CoNi3Al8 (P4/mmm)

This crystal was derived from CoNi3Si8 (P4/mmm; itself made from NiSi2 by substitution) by replacing Si by Al.

We optimised the atoms and lattice with plane-wave LDA in VASP, keeping the symmetry. For comparison we relaxed it with the machine-learned potential SevenNet-l3i5.

Computing times, on virtual CPUs of a shared server
Method | k-points | One run
LDA (VASP) | 9×9×3 | 2.8 min on 1 CPU
r2SCAN (VASP) | 9×9×3 | 4 min on 4 CPUs
SevenNet-l3i5 | n/a | under 1 s on 1 CPU
One run is the wall time to compute the 12-atom cell from scratch, at fixed geometry with those k-points, plus any analysis of its bands, orbitals and charges, which differs between methods.

The density of states is a broadened average over interpolated bands, and can be 20% or more from the value at the Fermi level itself. The properties listed below are for a state with no moment on Co or Ni.

Property | Method and value
Formation energy (eV/atom) | LDA gives −0.450, SevenNet-l3i5 gives −0.424
Volume per atom (Å³) | LDA gives 14.48, SevenNet-l3i5 gives 15.06
Bulk modulus (GPa) | SevenNet-l3i5 gives 107
Density of states within 0.4 eV of E_F (states/eV per atom) | LDA gives 0.48

It has no band gap in LDA.

At 0 K, SevenNet-l3i5 finds no imaginary vibration in a supercell of 48 atoms.

data_CoNi3Al8
_symmetry_space_group_name_H-M 'P4/mmm'
_symmetry_Int_Tables_number 123
_cell_length_a 3.952
_cell_length_b 3.952
_cell_length_c 11.125
_cell_angle_alpha 90
_cell_angle_beta 90
_cell_angle_gamma 90
loop_
_atom_site_label
_atom_site_fract_x
_atom_site_fract_y
_atom_site_fract_z
Al1 0 0.5 0.1249
Al2 0 0.5 0.3764
Co1 0 0 0.5
Ni1 0 0 0
Ni2 0.5 0.5 0.2503